Relaxed structures: RhPd4Zn5

A uniaxial stress strained RhPd4Zn5 along [001]. Positive strain is tensile. The atoms and the rest of the lattice relaxed, so that the only stress is the imposed one.

RhPd4Zn5 (P4/mmm), relaxed in PBEsol (VASP):
{"group": "P4/mmm", "cell": {"a": 3.037, "c": 14.74}, "sites": [["Pd", "2g", 0, 0, 0.1997], ["Pd", "2g", 0, 0, 0.3999], ["Rh", "1a", 0, 0, 0], ["Zn", "1d", 0.5, 0.5, 0.5], ["Zn", "2h", 0.5, 0.5, 0.0962], ["Zn", "2h", 0.5, 0.5, 0.2987]]}

RhPd4Zn5 (P4/mmm), relaxed in vdW-DF2 (VASP):
{"group": "P4/mmm", "cell": {"a": 3.201, "c": 15.382}, "sites": [["Pd", "2g", 0, 0, 0.1997], ["Pd", "2g", 0, 0, 0.3998], ["Rh", "1a", 0, 0, 0], ["Zn", "1d", 0.5, 0.5, 0.5], ["Zn", "2h", 0.5, 0.5, 0.0947], ["Zn", "2h", 0.5, 0.5, 0.2981]]}

RhPd4Zn5 (P4/mmm), +1% uniaxial strain along [001], relaxed in r2SCAN (VASP):
{"group": "P4/mmm", "cell": {"a": 3.042, "c": 14.99}, "sites": [["Pd", "2g", 0, 0, 0.1994], ["Pd", "2g", 0, 0, 0.3997], ["Rh", "1a", 0, 0, 0], ["Zn", "1d", 0.5, 0.5, 0.5], ["Zn", "2h", 0.5, 0.5, 0.0955], ["Zn", "2h", 0.5, 0.5, 0.2983]]}

RhPd4Zn5 (P4/mmm), +1% uniaxial strain along [001], relaxed in PBEsol (VASP):
{"group": "P4/mmm", "cell": {"a": 3.025, "c": 14.888}, "sites": [["Pd", "2g", 0, 0, 0.1995], ["Pd", "2g", 0, 0, 0.3998], ["Rh", "1a", 0, 0, 0], ["Zn", "1d", 0.5, 0.5, 0.5], ["Zn", "2h", 0.5, 0.5, 0.0961], ["Zn", "2h", 0.5, 0.5, 0.2986]]}

RhPd4Zn5 (P4/mmm), +1% uniaxial strain along [001], relaxed in vdW-DF2 (VASP):
{"group": "P4/mmm", "cell": {"a": 3.188, "c": 15.536}, "sites": [["Pd", "2g", 0, 0, 0.1995], ["Pd", "2g", 0, 0, 0.3997], ["Rh", "1a", 0, 0, 0], ["Zn", "1d", 0.5, 0.5, 0.5], ["Zn", "2h", 0.5, 0.5, 0.0945], ["Zn", "2h", 0.5, 0.5, 0.298]]}

RhPd4Zn5 (P4/mmm), +2% uniaxial strain along [001], relaxed in r2SCAN (VASP):
{"group": "P4/mmm", "cell": {"a": 3.031, "c": 15.139}, "sites": [["Pd", "2g", 0, 0, 0.1993], ["Pd", "2g", 0, 0, 0.3997], ["Rh", "1a", 0, 0, 0], ["Zn", "1d", 0.5, 0.5, 0.5], ["Zn", "2h", 0.5, 0.5, 0.0955], ["Zn", "2h", 0.5, 0.5, 0.2984]]}

RhPd4Zn5 (P4/mmm), +2% uniaxial strain along [001], relaxed in PBEsol (VASP):
{"group": "P4/mmm", "cell": {"a": 3.014, "c": 15.035}, "sites": [["Pd", "2g", 0, 0, 0.1993], ["Pd", "2g", 0, 0, 0.3997], ["Rh", "1a", 0, 0, 0], ["Zn", "1d", 0.5, 0.5, 0.5], ["Zn", "2h", 0.5, 0.5, 0.0959], ["Zn", "2h", 0.5, 0.5, 0.2985]]}

RhPd4Zn5 (P4/mmm), +2% uniaxial strain along [001], relaxed in vdW-DF2 (VASP):
{"group": "P4/mmm", "cell": {"a": 3.175, "c": 15.69}, "sites": [["Pd", "2g", 0, 0, 0.1992], ["Pd", "2g", 0, 0, 0.3996], ["Rh", "1a", 0, 0, 0], ["Zn", "1d", 0.5, 0.5, 0.5], ["Zn", "2h", 0.5, 0.5, 0.0944], ["Zn", "2h", 0.5, 0.5, 0.2978]]}

RhPd4Zn5 (P4/mmm), +3% uniaxial strain along [001], relaxed in r2SCAN (VASP):
{"group": "P4/mmm", "cell": {"a": 3.017, "c": 15.287}, "sites": [["Pd", "2g", 0, 0, 0.1988], ["Pd", "2g", 0, 0, 0.3994], ["Rh", "1a", 0, 0, 0], ["Zn", "1d", 0.5, 0.5, 0.5], ["Zn", "2h", 0.5, 0.5, 0.0953], ["Zn", "2h", 0.5, 0.5, 0.298]]}

RhPd4Zn5 (P4/mmm), +3% uniaxial strain along [001], relaxed in PBEsol (VASP):
{"group": "P4/mmm", "cell": {"a": 2.999, "c": 15.183}, "sites": [["Pd", "2g", 0, 0, 0.1988], ["Pd", "2g", 0, 0, 0.3994], ["Rh", "1a", 0, 0, 0], ["Zn", "1d", 0.5, 0.5, 0.5], ["Zn", "2h", 0.5, 0.5, 0.0958], ["Zn", "2h", 0.5, 0.5, 0.2981]]}

RhPd4Zn5 (P4/mmm), +3% uniaxial strain along [001], relaxed in vdW-DF2 (VASP):
{"group": "P4/mmm", "cell": {"a": 3.159, "c": 15.844}, "sites": [["Pd", "2g", 0, 0, 0.1986], ["Pd", "2g", 0, 0, 0.3992], ["Rh", "1a", 0, 0, 0], ["Zn", "1d", 0.5, 0.5, 0.5], ["Zn", "2h", 0.5, 0.5, 0.0942], ["Zn", "2h", 0.5, 0.5, 0.2976]]}

RhPd4Zn5 (P4/mmm), +3% uniaxial strain along [001], other dimensions held, relaxed in r2SCAN (VASP):
{"group": "P4/mmm", "cell": {"a": 3.053, "c": 15.287}, "sites": [["Pd", "2g", 0, 0, 0.1991], ["Pd", "2g", 0, 0, 0.3996], ["Rh", "1a", 0, 0, 0], ["Zn", "1d", 0.5, 0.5, 0.5], ["Zn", "2h", 0.5, 0.5, 0.095], ["Zn", "2h", 0.5, 0.5, 0.2982]]}

RhPd4Zn5 (P4/mmm), +3% uniaxial strain along [001], other dimensions held, relaxed in PBEsol (VASP):
{"group": "P4/mmm", "cell": {"a": 3.037, "c": 15.183}, "sites": [["Pd", "2g", 0, 0, 0.1992], ["Pd", "2g", 0, 0, 0.3996], ["Rh", "1a", 0, 0, 0], ["Zn", "1d", 0.5, 0.5, 0.5], ["Zn", "2h", 0.5, 0.5, 0.0955], ["Zn", "2h", 0.5, 0.5, 0.2983]]}

RhPd4Zn5 (P4/mmm), +3% uniaxial strain along [001], other dimensions held, relaxed in vdW-DF2 (VASP):
{"group": "P4/mmm", "cell": {"a": 3.201, "c": 15.844}, "sites": [["Pd", "2g", 0, 0, 0.1991], ["Pd", "2g", 0, 0, 0.3995], ["Rh", "1a", 0, 0, 0], ["Zn", "1d", 0.5, 0.5, 0.5], ["Zn", "2h", 0.5, 0.5, 0.0938], ["Zn", "2h", 0.5, 0.5, 0.2976]]}
